Relaxed structures: In4PN3

In In4PN3, every In atom was replaced by B, Al or Ga. Each began in the structure of In4PN3, and the atoms and the lattice relaxed within its symmetry.

In4PN3 (P-43m), relaxed in PBEsol (GPAW):
{"group": "P-43m", "cell": {"a": 5.203}, "sites": [["In", "4e", 0.2694, 0.2694, 0.7306], ["N", "3c", 0, 0.5, 0.5], ["P", "1a", 0, 0, 0]]}

Al4PN3 (P-43m), relaxed in PBE (VASP):
{"group": "P-43m", "cell": {"a": 4.684}, "sites": [["Al", "4e", 0.2726, 0.2726, 0.7274], ["N", "3c", 0, 0.5, 0.5], ["P", "1a", 0, 0, 0]]}

Ga4PN3 (P-43m), relaxed in PBE (VASP):
{"group": "P-43m", "cell": {"a": 4.801}, "sites": [["Ga", "4e", 0.2691, 0.2691, 0.7309], ["N", "3c", 0, 0.5, 0.5], ["P", "1a", 0, 0, 0]]}

Ga4PN3 (P-43m), relaxed in PBEsol (GPAW):
{"group": "P-43m", "cell": {"a": 4.795}, "sites": [["Ga", "4e", 0.2697, 0.2697, 0.7303], ["N", "3c", 0, 0.5, 0.5], ["P", "1a", 0, 0, 0]]}
